Relaxed structures: Pt3S2Se4

Films of Pt3S2Se4 with (010) faces were cut to different thicknesses. Each has the bulk's composition, and bare surfaces. Indices refer to the conventional cell of the ordered crystal (C2/m). On the hexagonal axes of the simpler crystal in which S and Se aren't told apart, (010) is of the type {11-20}. The in-plane lattice was held at the bulk's, and all atoms relaxed.

Pt3S2Se4 (C2/m), relaxed in PBEsol (VASP):
{"group": "C2/m", "cell": {"a": 11.597, "b": 3.694, "c": 8.037, "beta": 93.61}, "sites": [["Pt", "2b", 0, 0.5, 0], ["Pt", "4i", 0.1709, 0, 0.3389], ["S", "4i", 0.1954, 0, 0.6369], ["Se", "4i", 0.0255, 0.5, 0.3127], ["Se", "4i", 0.1456, 0, 0.027]]}

The (010) surface of Pt3S2Se4 (C2/m), 3.7 Å film, relaxed in PBEsol (VASP):
18
Lattice="8.0365 -0.0574 0 -0.6463 11.5791 0 0 0 14.8527" pbc="T T F"
S 2.939 3.505 5.955
S 4.452 8.016 5.955
Se 7.349 3.361 6.402
Se 0.041 8.161 6.402
Pt -0.323 5.79 6.612
Se 2.068 5.715 6.791
Se 5.322 5.806 6.791
Pt 4.983 3.309 6.933
Pt 2.408 8.213 6.933
Pt 2.731 2.424 7.92
Pt 4.66 9.098 7.92
Se 5.645 0.017 8.062
Se 1.745 11.505 8.062
Pt 0 0 8.241
Se 0.365 2.372 8.45
Se 7.026 9.15 8.45
S 4.775 2.227 8.898
S 2.615 9.295 8.898

The (010) surface of Pt3S2Se4 (C2/m), 5.6 Å film, relaxed in PBEsol (VASP):
27
Lattice="8.0365 -0.0574 0 -0.6463 11.5791 0 0 0 16.7053" pbc="T T F"
Se 7.461 3.923 6.623
Se -0.071 7.599 6.623
Pt 0 0 6.676
Se 2.393 0.113 6.653
S 2.774 3.692 6.734
S 4.616 7.829 6.734
Se 4.997 11.409 6.653
Pt 5.057 3.768 6.764
Pt 2.334 7.754 6.764
Se 0.068 1.918 8.353
Pt 2.58 1.95 8.353
S 4.996 1.989 8.353
Se 2.19 5.715 8.353
Pt -0.323 5.79 8.353
Se 5.2 5.806 8.353
S 2.394 9.532 8.353
Pt 4.811 9.571 8.353
Se 7.322 9.604 8.353
Pt 5.057 3.768 9.942
Pt 2.334 7.754 9.942
Pt 0 0 10.03
S 2.774 3.692 9.971
S 4.616 7.829 9.971
Se 2.393 0.113 10.053
Se 7.461 3.923 10.082
Se -0.071 7.599 10.082
Se 4.997 11.409 10.053

The (010) surface of Pt3S2Se4 (C2/m), 7.4 Å film, relaxed in PBEsol (VASP):
36
Lattice="8.0365 -0.0574 0 -0.6463 11.5791 0 0 0 18.558" pbc="T T F"
Se 2.346 0.551 6.44
S 2.787 2.89 6.426
Se 7.371 3.847 6.439
Se 0.02 7.675 6.439
S 4.603 8.632 6.426
Se 5.044 10.97 6.44
Pt 0 0 6.696
Pt 5.062 3.313 6.686
Pt 2.328 8.209 6.686
Se 5.249 5.467 8.081
Pt -0.323 5.79 8.091
Se 2.141 6.055 8.081
S 4.949 1.972 8.549
S 2.442 9.55 8.549
Se 0.08 1.716 8.584
Pt 2.574 1.87 8.583
Pt 4.817 9.651 8.583
Se 7.31 9.805 8.584
S 2.765 3.76 10.009
Pt 5.14 3.862 9.975
Se 7.633 4.016 9.974
Se -0.243 7.506 9.974
Pt 2.251 7.66 9.975
S 4.626 7.761 10.009
Pt 0 0 10.467
Se 2.464 0.265 10.477
Se 4.926 11.257 10.477
Pt 2.651 2.419 11.872
Pt -0.323 5.79 11.862
Pt 4.739 9.103 11.872
Se 0.343 1.885 12.119
S 4.926 2.843 12.132
Se 5.367 5.181 12.118
Se 2.023 6.341 12.118
S 2.464 8.679 12.132
Se 7.047 9.637 12.119
